Tetragonal Cs2NbClI5 from first principles

The starting structure is a calculated one from the Alexandria database (agm005168017).

We optimised the atoms and lattice with plane-wave r2SCAN in our DFT code, keeping the symmetry. We then ran MS0 (VASP) on the result. For comparison we relaxed it with PBEsol (our DFT code) and the machine-learned potential PET-OMat-S.

Computing times, on virtual CPUs of a shared AMD EPYC server
Method | k-points | One run
r2SCAN (our DFT code) | 6×6×6 | 2.7 min on 1 CPU
r2SCAN (VASP) | 6×6×6 | not given
PBEsol (our DFT code) | 6×6×6 | 1.7 min on 1 CPU
MS0 (VASP) | 6×6×6 | not given
r2SCAN+SOC (our DFT code) | 6×6×6 | 2.3 min on 4 CPUs
HSE06 (our DFT code) | 6×6×6 | 81 s on 16 CPUs
PET-OMat-S | n/a | under 1 s on 1 CPU
PBEsol+DMFT (w2dynamics) | 6×6×6 | not given
One run is the wall time to compute the 9-atom cell from scratch, at fixed geometry with those k-points, plus any analysis of its bands, orbitals and charges, which differs between methods. DMFT's k-points and times are for primitive cells, which can have fewer atoms, and one run covers its bands and all the iterations of its loop.

The formation energy's elemental references include the I2 molecule. MS0 is the first meta-GGA “made simple”. The density of states is a broadened average over interpolated bands, and can be 20% or more from the value at the Fermi level itself. The k-mesh alone can make changes of about 3% in the density of states, so its trend here is hardly resolved.

Property | Method and value
Formation energy (eV/atom) | r2SCAN gives −1.399, PBEsol gives −1.263, PET-OMat-S gives −1.235
Density of states within 0.4 eV of E_F (states/eV per atom) | r2SCAN gives 0.79, PBEsol gives 0.76, MS0 gives 0.68

The hybrid HSE06 in our DFT code disagrees on the density of states within 0.4 eV of E_F, giving 0.34 states/eV per atom.

At 0 K, PBEsol finds a vibration that is very soft or unstable.

The crystal is tetragonal (I4mm). Its primitive cell in extended XYZ format, in Å:
9
Lattice="-4.1355 4.1355 5.6288 4.1355 -4.1355 5.6288 4.1355 4.1355 -5.6288" pbc="T T T"
Cl 0 0 10.872
Nb 0 0 8.494
I 0 0 5.688
I -1.996 1.996 8.449
I 1.996 1.996 8.449
I 1.996 -1.996 8.449
I 2.139 2.139 2.82
Cs 0 4.135 0.001
Cs 4.135 0 0.001